Relaxed structures: Ti4Ir7Si6

In Ti4Ir7Si6, one Ti atom in 8 was replaced by Mg or Sc. All runs used one cell of 34 atoms, in which the atoms and the lattice relaxed.

Ti4Ir7Si6 (Im-3m), relaxed in r2SCAN:
{"group": "Im-3m", "cell": {"a": 7.882}, "sites": [["Ir", "2a", 0, 0, 0], ["Ir", "12d", 0, 0.25, 0.5], ["Si", "12e", 0, 0, 0.3156], ["Ti", "8c", 0.25, 0.25, 0.25]]}

Ti4Ir7Si6 (Im-3m), relaxed in r2SCAN+D3(BJ)-ATM:
{"group": "Im-3m", "cell": {"a": 7.863}, "sites": [["Ir", "2a", 0, 0, 0], ["Ir", "12d", 0, 0.25, 0.5], ["Si", "12e", 0, 0, 0.3152], ["Ti", "8c", 0.25, 0.25, 0.25]]}

Ti4Ir7Si6 (Im-3m), relaxed in HSE06:
{"group": "Im-3m", "cell": {"a": 7.851}, "sites": [["Ir", "2a", 0, 0, 0], ["Ir", "12d", 0, 0.25, 0.5], ["Si", "12e", 0, 0, 0.3155], ["Ti", "8c", 0.25, 0.25, 0.25]]}

Mg substituting for Ti in Ti4Ir7Si6 (Im-3m), 1 in 8, relaxed in r2SCAN:
{"group": "R-3m", "cell": {"a": 11.141, "c": 13.704}, "sites": [["Ir", "6c", 0, 0, 0.2474], ["Ir", "18f", 0, 0.2497, 0], ["Ir", "18g", 0, 0.2532, 0.5], ["Mg", "3b", 0, 0, 0.5], ["Si", "18h", 0.1051, 0.2102, 0.1445], ["Si", "18h", 0.1051, 0.2103, 0.6438], ["Ti", "3a", 0, 0, 0], ["Ti", "9d", 0, 0.5, 0.5], ["Ti", "9e", 0, 0.5, 0]]}

Mg substituting for Ti in Ti4Ir7Si6 (Im-3m), 1 in 8, relaxed in PBEsol:
{"group": "R-3m", "cell": {"a": 11.098, "c": 13.648}, "sites": [["Ir", "6c", 0, 0, 0.2475], ["Ir", "18f", 0, 0.2497, 0], ["Ir", "18g", 0, 0.253, 0.5], ["Mg", "3b", 0, 0, 0.5], ["Si", "18h", 0.1045, 0.209, 0.145], ["Si", "18h", 0.1046, 0.2091, 0.6447], ["Ti", "3a", 0, 0, 0], ["Ti", "9d", 0, 0.5, 0.5], ["Ti", "9e", 0, 0.5, 0]]}

Mg substituting for Ti in Ti4Ir7Si6 (Im-3m), 1 in 8, relaxed in r2SCAN+D3(BJ)-ATM:
{"group": "R-3m", "cell": {"a": 11.114, "c": 13.669}, "sites": [["Ir", "6c", 0, 0, 0.2475], ["Ir", "18f", 0, 0.2497, 0], ["Ir", "18g", 0, 0.253, 0.5], ["Mg", "3b", 0, 0, 0.5], ["Si", "18h", 0.105, 0.2099, 0.6439], ["Si", "18h", 0.105, 0.21, 0.1446], ["Ti", "3a", 0, 0, 0], ["Ti", "9d", 0, 0.5, 0.5], ["Ti", "9e", 0, 0.5, 0]]}

Mg substituting for Ti in Ti4Ir7Si6 (Im-3m), 1 in 8, relaxed in HSE06:
{"group": "R-3m", "cell": {"a": 11.099, "c": 13.647}, "sites": [["Ir", "6c", 0, 0, 0.2474], ["Ir", "18f", 0, 0.2497, 0], ["Ir", "18g", 0, 0.2536, 0.5], ["Mg", "3b", 0, 0, 0.5], ["Si", "18h", 0.105, 0.21, 0.6436], ["Si", "18h", 0.1051, 0.2102, 0.1446], ["Ti", "3a", 0, 0, 0], ["Ti", "9d", 0, 0.5, 0.5], ["Ti", "9e", 0, 0.5, 0]]}

Sc substituting for Ti in Ti4Ir7Si6 (Im-3m), 1 in 8, relaxed in r2SCAN:
{"group": "R-3m", "cell": {"a": 11.181, "c": 13.651}, "sites": [["Ir", "6c", 0, 0, 0.2501], ["Ir", "18f", 0, 0.2489, 0], ["Ir", "18g", 0, 0.2531, 0.5], ["Sc", "3b", 0, 0, 0.5], ["Si", "18h", 0.1048, 0.2096, 0.1451], ["Si", "18h", 0.1063, 0.2127, 0.6448], ["Ti", "3a", 0, 0, 0], ["Ti", "9d", 0, 0.5, 0.5], ["Ti", "9e", 0, 0.5, 0]]}

Sc substituting for Ti in Ti4Ir7Si6 (Im-3m), 1 in 8, relaxed in PBEsol:
{"group": "R-3m", "cell": {"a": 11.134, "c": 13.595}, "sites": [["Ir", "6c", 0, 0, 0.2502], ["Ir", "18f", 0, 0.2489, 0], ["Ir", "18g", 0, 0.2529, 0.5], ["Sc", "3b", 0, 0, 0.5], ["Si", "18h", 0.1043, 0.2085, 0.1457], ["Si", "18h", 0.1057, 0.2114, 0.6455], ["Ti", "3a", 0, 0, 0], ["Ti", "9d", 0, 0.5, 0.5], ["Ti", "9e", 0, 0.5, 0]]}

Sc substituting for Ti in Ti4Ir7Si6 (Im-3m), 1 in 8, relaxed in r2SCAN+D3(BJ)-ATM:
{"group": "R-3m", "cell": {"a": 11.153, "c": 13.618}, "sites": [["Ir", "6c", 0, 0, 0.2501], ["Ir", "18f", 0, 0.2489, 0], ["Ir", "18g", 0, 0.253, 0.5], ["Sc", "3b", 0, 0, 0.5], ["Si", "18h", 0.1047, 0.2094, 0.1453], ["Si", "18h", 0.1062, 0.2124, 0.6449], ["Ti", "3a", 0, 0, 0], ["Ti", "9d", 0, 0.5, 0.5], ["Ti", "9e", 0, 0.5, 0]]}

Sc substituting for Ti in Ti4Ir7Si6 (Im-3m), 1 in 8, relaxed in HSE06:
{"group": "R-3m", "cell": {"a": 11.136, "c": 13.602}, "sites": [["Ir", "6c", 0, 0, 0.25], ["Ir", "18f", 0, 0.249, 0], ["Ir", "18g", 0, 0.2534, 0.5], ["Sc", "3b", 0, 0, 0.5], ["Si", "18h", 0.1048, 0.2095, 0.1451], ["Si", "18h", 0.1062, 0.2124, 0.6447], ["Ti", "3a", 0, 0, 0], ["Ti", "9d", 0, 0.5, 0.5], ["Ti", "9e", 0, 0.5, 0]]}
